Relaxed structures: Fe7Ni

One point defect at a time was put into Fe7Ni: Fe vacancy (site 1 of 3); Ni-on-Fe antisite (site 2 of 3); Ni vacancy. The perfect cell has 32 atoms. Its lattice was held, and the atoms relaxed.

Fe7Ni (I4/mmm), spin-polarized, relaxed in r2SCAN:
{"group": "I4/mmm", "cell": {"a": 4.027, "c": 11.478}, "sites": [["Fe", "2a", 0, 0, 0], ["Fe", "4e", 0, 0, 0.2489], ["Fe", "8g", 0, 0.5, 0.1245], ["Ni", "2b", 0, 0, 0.5]]}

Fe7Ni (I4/mmm), spin-polarized, relaxed in r2SCAN+rVV10:
{"group": "I4/mmm", "cell": {"a": 4.012, "c": 11.443}, "sites": [["Fe", "2a", 0, 0, 0], ["Fe", "4e", 0, 0, 0.249], ["Fe", "8g", 0, 0.5, 0.1245], ["Ni", "2b", 0, 0, 0.5]]}

A neutral Fe vacancy (site 1 of 3) in Fe7Ni (I4/mmm), 32-atom cell, spin-polarized, relaxed in r2SCAN:
{"group": "I4/mmm", "cell": {"a": 5.694, "c": 22.956}, "sites": [["Fe", "2b", 0, 0, 0.5], ["Fe", "4d", 0, 0.5, 0.25], ["Fe", "4e", 0, 0, 0.1262], ["Fe", "4e", 0, 0, 0.3777], ["Fe", "8g", 0, 0.5, 0.1242], ["Fe", "16m", 0.2408, 0.2408, 0.06], ["Fe", "16m", 0.2488, 0.2488, 0.3127], ["Ni", "4c", 0, 0.5, 0], ["Ni", "4e", 0, 0, 0.2499]]}

A neutral Fe vacancy (site 1 of 3) in Fe7Ni (I4/mmm), 32-atom cell, spin-polarized, relaxed in PBEsol:
{"group": "I4/mmm", "cell": {"a": 5.593, "c": 22.513}, "sites": [["Fe", "2b", 0, 0, 0.5], ["Fe", "4d", 0, 0.5, 0.25], ["Fe", "4e", 0, 0, 0.1259], ["Fe", "4e", 0, 0, 0.3773], ["Fe", "8g", 0, 0.5, 0.124], ["Fe", "16m", 0.2426, 0.2426, 0.0611], ["Fe", "16m", 0.2486, 0.2486, 0.3135], ["Ni", "4c", 0, 0.5, 0], ["Ni", "4e", 0, 0, 0.2496]]}

A neutral Fe vacancy (site 1 of 3) in Fe7Ni (I4/mmm), 32-atom cell, spin-polarized, relaxed in r2SCAN+rVV10:
{"group": "I4/mmm", "cell": {"a": 5.674, "c": 22.887}, "sites": [["Fe", "2b", 0, 0, 0.5], ["Fe", "4d", 0, 0.5, 0.25], ["Fe", "4e", 0, 0, 0.1263], ["Fe", "4e", 0, 0, 0.3777], ["Fe", "8g", 0, 0.5, 0.1242], ["Fe", "16m", 0.2407, 0.2407, 0.06], ["Fe", "16m", 0.2488, 0.2488, 0.3127], ["Ni", "4c", 0, 0.5, 0], ["Ni", "4e", 0, 0, 0.2499]]}

A neutral Ni-on-Fe antisite (site 2 of 3) in Fe7Ni (I4/mmm), 32-atom cell, spin-polarized, relaxed in r2SCAN:
{"group": "I4mm", "cell": {"a": 5.694, "c": 22.956}, "sites": [["Fe", "2a", 0, 0, 0.1254], ["Fe", "2a", 0, 0, 0.2503], ["Fe", "2a", 0, 0, 0.3747], ["Fe", "2a", 0, 0, 0.6254], ["Fe", "2a", 0, 0, 0.7509], ["Fe", "4b", 0, 0.5, 0.1245], ["Fe", "4b", 0, 0.5, 0.3751], ["Fe", "4b", 0, 0.5, 0.4996], ["Fe", "8c", 0.2492, 0.2492, 0.3125], ["Fe", "8c", 0.2494, 0.2494, 0.688], ["Fe", "8c", 0.2497, 0.2497, 0.4373], ["Fe", "8c", 0.2498, 0.2498, 0.0622], ["Ni", "2a", 0, 0, 0.4997], ["Ni", "2a", 0, 0, 0.8753], ["Ni", "2a", 0, 0, 0.9993], ["Ni", "4b", 0, 0.5, 0.2503]]}

A neutral Ni-on-Fe antisite (site 2 of 3) in Fe7Ni (I4/mmm), 32-atom cell, spin-polarized, relaxed in PBEsol:
{"group": "I4mm", "cell": {"a": 5.593, "c": 22.513}, "sites": [["Fe", "2a", 0, 0, 0.1251], ["Fe", "2a", 0, 0, 0.2495], ["Fe", "2a", 0, 0, 0.375], ["Fe", "2a", 0, 0, 0.625], ["Fe", "2a", 0, 0, 0.7505], ["Fe", "4b", 0, 0.5, 0.0001], ["Fe", "4b", 0, 0.5, 0.1248], ["Fe", "4b", 0, 0.5, 0.3751], ["Fe", "8c", 0.2483, 0.2483, 0.3126], ["Fe", "8c", 0.2488, 0.2488, 0.4374], ["Fe", "8c", 0.2494, 0.2494, 0.0632], ["Fe", "8c", 0.2494, 0.2494, 0.6868], ["Ni", "2a", 0, 0, 0.5006], ["Ni", "2a", 0, 0, 0.8754], ["Ni", "2a", 0, 0, 0.9995], ["Ni", "4b", 0, 0.5, 0.2498]]}

A neutral Ni-on-Fe antisite (site 2 of 3) in Fe7Ni (I4/mmm), 32-atom cell, spin-polarized, relaxed in r2SCAN+rVV10:
{"group": "I4mm", "cell": {"a": 5.674, "c": 22.887}, "sites": [["Fe", "2a", 0, 0, 0.1253], ["Fe", "2a", 0, 0, 0.2503], ["Fe", "2a", 0, 0, 0.3748], ["Fe", "2a", 0, 0, 0.6253], ["Fe", "2a", 0, 0, 0.7509], ["Fe", "4b", 0, 0.5, 0.1246], ["Fe", "4b", 0, 0.5, 0.375], ["Fe", "4b", 0, 0.5, 0.4996], ["Fe", "8c", 0.2492, 0.2492, 0.3126], ["Fe", "8c", 0.2494, 0.2494, 0.688], ["Fe", "8c", 0.2497, 0.2497, 0.4373], ["Fe", "8c", 0.2498, 0.2498, 0.0621], ["Ni", "2a", 0, 0, 0.4997], ["Ni", "2a", 0, 0, 0.8754], ["Ni", "2a", 0, 0, 0.9992], ["Ni", "4b", 0, 0.5, 0.2503]]}

A neutral Ni vacancy in Fe7Ni (I4/mmm), 32-atom cell, spin-polarized, relaxed in r2SCAN:
{"group": "I4/mmm", "cell": {"a": 5.694, "c": 22.956}, "sites": [["Fe", "4c", 0, 0.5, 0], ["Fe", "4e", 0, 0, 0.1277], ["Fe", "4e", 0, 0, 0.25], ["Fe", "4e", 0, 0, 0.3755], ["Fe", "8g", 0, 0.5, 0.1231], ["Fe", "16m", 0.2406, 0.2406, 0.0598], ["Fe", "16m", 0.2487, 0.2487, 0.3125], ["Ni", "2b", 0, 0, 0.5], ["Ni", "4d", 0, 0.5, 0.25]]}

A neutral Ni vacancy in Fe7Ni (I4/mmm), 32-atom cell, spin-polarized, relaxed in PBEsol:
{"group": "I4/mmm", "cell": {"a": 5.593, "c": 22.513}, "sites": [["Fe", "4c", 0, 0.5, 0], ["Fe", "4e", 0, 0, 0.1259], ["Fe", "4e", 0, 0, 0.25], ["Fe", "4e", 0, 0, 0.3777], ["Fe", "8g", 0, 0.5, 0.1236], ["Fe", "16m", 0.2411, 0.2411, 0.0607], ["Fe", "16m", 0.2485, 0.2485, 0.3138], ["Ni", "2b", 0, 0, 0.5], ["Ni", "4d", 0, 0.5, 0.25]]}

A neutral Ni vacancy in Fe7Ni (I4/mmm), 32-atom cell, spin-polarized, relaxed in r2SCAN+rVV10:
{"group": "I4/mmm", "cell": {"a": 5.674, "c": 22.887}, "sites": [["Fe", "4c", 0, 0.5, 0], ["Fe", "4e", 0, 0, 0.1277], ["Fe", "4e", 0, 0, 0.25], ["Fe", "4e", 0, 0, 0.3757], ["Fe", "8g", 0, 0.5, 0.1232], ["Fe", "16m", 0.2405, 0.2405, 0.0598], ["Fe", "16m", 0.2487, 0.2487, 0.3125], ["Ni", "2b", 0, 0, 0.5], ["Ni", "4d", 0, 0.5, 0.25]]}
